Magnetic moments of Gd8Hf2CuSb5 (I422)

The starting structure is that of Hf10NiSb5 (I422), with the Hf on one of its sites replaced by Gd, and Ni replaced by Cu.

Method
VASP relaxed the atoms and the lattice in PBE+U, with PBE PAW potentials (Cu, Sb, Gd, Hf_pv), a 520 eV cutoff, Gaussian smearing of 0.1 eV, U = 6 eV on Gd f and 5×5×5 k-points along the computed cell's own vectors. The spins are collinear and spin–orbit coupling is left out, so no moment has an orbital part. An atom's moment is the part within a sphere round it, so the atoms' moments needn't add up to the cell's. In a test, a search of spin orders like the one below ended with antiparallel spins for three in four known antiferromagnets, and with parallel ones for seven in eight ferromagnets.

Computing times, on virtual CPUs of a shared Intel Xeon server
Method | k-points | Work | Runs | Total CPU time
PBE+U (VASP) | 5×5×5 | 1 cell of 16 atoms, relaxed | 7 | 75 h
A total includes any relaxation, mostly from another method's geometry, and further runs for band edges, spin states, other properties or references, whose cells and meshes can differ.

The PBE+U formation energy is against the pure elements, each relaxed by the same method, and has no fitted corrections. In a test on known compounds, such values lay typically 0.05 eV per atom from measured enthalpies, and over 0.18 in one case of ten. It doesn't show whether the crystal is stable against other compounds.

Results
Property | Method and value
Net spin moment of the 16-atom cell | PBE+U gives 62.97 μB
Formation energy | PBE+U gives −0.702 eV/atom
Volume | PBE+U gives 26.23 Å³ per atom

In PBE+U the state given has parallel spins, and no gap or one of under 0.1 eV. Its spins started with sizes of 7 μB on Gd. The crystal was first relaxed from a start with parallel spins, and two other patterns of signs were then tried at that geometry. The first state is the one given. The nearest other had antiparallel spins that don't cancel, with a net moment of 47.96 μB for this cell, and lay 28 meV per atom of Gd above it. An order that wasn't tried may lie lower. The relaxation kept the symmetry of the atoms and their starting spins. Any distortions of under 0.02 Å were then averaged out.

Structure
The crystal is tetragonal, I422 (No. 97), with a = 11.945 Å, c = 5.883 Å. These and the sites are of the conventional cell, and the computed one has 16 atoms.

Element | Site | Position | Spin moment in PBE+U (μB)
Cu | 2a | 0, 0, 0 | 0.08
Sb | 8j | 0.3448, 0.1552, 1/4 | −0.06
Sb | 2b | 0, 0, 1/2 | −0.03
Gd | 16k | 0.0814, 0.2193, 0.2435 | 7.14
Hf | 4c | 0, 1/2, 0 | 0.05